Computed properties of CoPt7Ge4 (Pm)

This crystal was built from Co2Ge (Pnma) by replacing 87.5% of the Co by Pt in an ordered pattern.

Method
r2SCAN: meta-GGA DFT (VASP), gave the structure
PBEsol: plane-wave DFT (VASP), relaxed for itself
PET-OMat-S: machine-learned potential, relaxed for itself

Computing times, on virtual CPUs of a shared Intel Xeon server
Method | k-points | One run
r2SCAN (VASP) | 7×9×5 | not given
r2SCAN (GPAW) | 7×9×5 | 9.5 min on 8 CPUs
PBEsol (VASP) | 7×9×5 | not given
PET-OMat-S | n/a | under 1 s on 1 CPU
PBEsol+DMFT (w2dynamics) | 10×6×4 | not given
One run is the wall time to compute the 12-atom cell from scratch, at fixed geometry with those k-points, plus any analysis of its bands, orbitals and charges, which differs between methods. DMFT's k-points and times are for primitive cells, which can have fewer atoms, and one run covers its bands and all the iterations of its loop.

The properties listed below are for a state with no moment on Co. The density of states is a broadened average over interpolated bands, and can be 20% or more from the value at the Fermi level itself.

Structure
Monoclinic, Pm (No. 6), with a = 6.004 Å, b = 3.907 Å, c = 7.745 Å, β = 92.0°
Co 1a (0.551, 0, 0.671)
Pt 1b (0.466, 1/2, 0.328), 1b (0.969, 1/2, 0.164), 1a (0.015, 0, 0.829), 1a (0.637, 0, 0.082), 1b (0.349, 1/2, 0.919), 1b (0.863, 1/2, 0.575), 1a (0.152, 0, 0.430)
Ge 1a (0.732, 0, 0.396), 1b (0.287, 1/2, 0.613), 1b (0.749, 1/2, 0.876), 1a (0.229, 0, 0.116)

Stability
At 0 K, PET-OMat-S finds no imaginary vibration in a supercell of 48 atoms.

Properties
Property | Method and value
Formation energy (eV/atom) | r2SCAN gives −0.264, PBEsol gives −0.309, PET-OMat-S gives −0.281
Volume per atom (Å³) | r2SCAN gives 15.13, PBEsol gives 14.69, PET-OMat-S gives 15.36
Bulk modulus (GPa) | PET-OMat-S gives 157
Density of states within 0.4 eV of E_F (states/eV per atom) | r2SCAN gives 0.33, PBEsol gives 0.39

It has no band gap in r2SCAN, and the states at the Fermi level are mainly Pt d and Co d. Dynamical mean-field theory (PBEsol+DMFT in w2dynamics; U = 7.3 eV and J = 0.88 eV on Co d) describes the paramagnet at 600 K. Such results depend on U and J. The paramagnet is a Fermi liquid. It has a mass enhancement of 1.3 and no large unscreened d moment.